Relaxed structures: HfTiO4

In HfTiO4, every Ti atom was replaced by Si, V, Zr or Sn. Each began in the structure of HfTiO4, and the atoms and the lattice relaxed within its symmetry.

HfTiO4 (R-3m), unstable to distortion according to a learned potential, relaxed in r2SCAN (VASP):
{"group": "R-3m", "cell": {"a": 3.5, "c": 16.878}, "sites": [["Hf", "3b", 0, 0, 0.5], ["O", "6c", 0, 0, 0.1223], ["O", "6c", 0, 0, 0.3713], ["Ti", "3a", 0, 0, 0]]}

HfSiO4 (R-3m), unstable to distortion according to a learned potential, relaxed in r2SCAN (VASP):
{"group": "R-3m", "cell": {"a": 3.53, "c": 15.392}, "sites": [["Hf", "3b", 0, 0, 0.5], ["O", "6c", 0, 0, 0.1163], ["O", "6c", 0, 0, 0.3636], ["Si", "3a", 0, 0, 0]]}

HfSiO4 (R-3m), unstable to distortion according to a learned potential, relaxed in PBEsol (Quantum ESPRESSO):
{"group": "R-3m", "cell": {"a": 3.515, "c": 15.559}, "sites": [["Hf", "3b", 0, 0, 0.5], ["O", "6c", 0, 0, 0.1164], ["O", "6c", 0, 0, 0.3641], ["Si", "3a", 0, 0, 0]]}

HfVO4 (R-3m), spin-polarized, unstable to distortion according to a learned potential, relaxed in r2SCAN (VASP):
{"group": "R-3m", "cell": {"a": 3.474, "c": 16.737}, "sites": [["Hf", "3b", 0, 0, 0.5], ["O", "6c", 0, 0, 0.1215], ["O", "6c", 0, 0, 0.369], ["V", "3a", 0, 0, 0]]}

HfSnO4 (R-3m), unstable to distortion according to a learned potential, relaxed in r2SCAN (VASP):
{"group": "R-3m", "cell": {"a": 3.527, "c": 18.018}, "sites": [["Hf", "3b", 0, 0, 0.5], ["O", "6c", 0, 0, 0.1248], ["O", "6c", 0, 0, 0.376], ["Sn", "3a", 0, 0, 0]]}

HfZrO4 (R-3m), held on the lattice of HfTiO4, relaxed in r2SCAN (VASP):
{"group": "R-3m", "cell": {"a": 3.5, "c": 16.878}, "sites": [["Hf", "3b", 0, 0, 0.5], ["O", "6c", 0, 0, 0.1264], ["O", "6c", 0, 0, 0.3754], ["Zr", "3a", 0, 0, 0]]}
